Relaxed structures: CdZnTe2

The amount of Bi in CdZnTe2 was varied, by putting it in place of one Te atom in cells of 32, 16 and 8 atoms. In each cell the atoms and the lattice relaxed.

Bi substituting for Te in CdZnTe2 (P-4m2), 6.25% Bi, relaxed in PBEsol (GPAW):
{"group": "Fmm2", "cell": {"a": 17.625, "b": 17.689, "c": 12.645}, "sites": [["Bi", "4a", 0, 0, 0.5136], ["Cd", "8d", 0.123, 0, 0.3738], ["Cd", "8d", 0.1253, 0, 0.8741], ["Cd", "16e", 0.1252, 0.249, 0.3754], ["Te", "4a", 0, 0, 0.009], ["Te", "8b", 0.25, 0.25, 0.0102], ["Te", "8c", 0, 0.2489, 0.0098], ["Te", "8d", 0.2495, 0, 0.5093], ["Te", "16e", 0.1253, 0.125, 0.2393], ["Te", "16e", 0.1255, 0.1259, 0.7417], ["Zn", "8c", 0, 0.1243, 0.1244], ["Zn", "8c", 0, 0.1266, 0.6254], ["Zn", "16e", 0.2495, 0.1248, 0.6245]]}

Bi substituting for Te in CdZnTe2 (P-4m2), 12.5% Bi, relaxed in PBEsol (GPAW):
16
Lattice="0 8.712 0 -8.8905 0 0 4.4452 4.356 6.385" pbc="T T T"
Te -6.666 4.351 1.483
Te -2.224 4.351 1.483
Te -6.666 8.717 1.483
Te -2.224 8.717 1.483
Cd 0 4.305 3.156
Cd -4.445 4.355 3.18
Cd -4.445 8.713 3.18
Cd 0 8.763 3.156
Te -4.445 6.534 4.923
Te 0 6.534 4.893
Te -4.445 10.89 4.923
Bi 0 10.89 5.001
Zn -2.214 6.534 6.369
Zn 2.214 6.534 6.369
Zn -2.26 10.89 6.383
Zn 2.26 10.89 6.383

Bi substituting for Te in CdZnTe2 (P-4m2), 25% Bi, spin-polarized, relaxed in PBEsol (GPAW):
8
Lattice="-4.4795 4.2152 0 4.4795 4.2152 0 0 -4.2152 -6.5677" pbc="T T T"
Te -2.24 0 -5.02
Te 2.24 0 -5.02
Cd 0 -0.023 -3.354
Cd 0 4.239 -3.354
Te 0 2.108 -1.486
Bi 0 6.323 -1.419
Zn -2.209 2.108 -0.024
Zn 2.209 2.108 -0.024
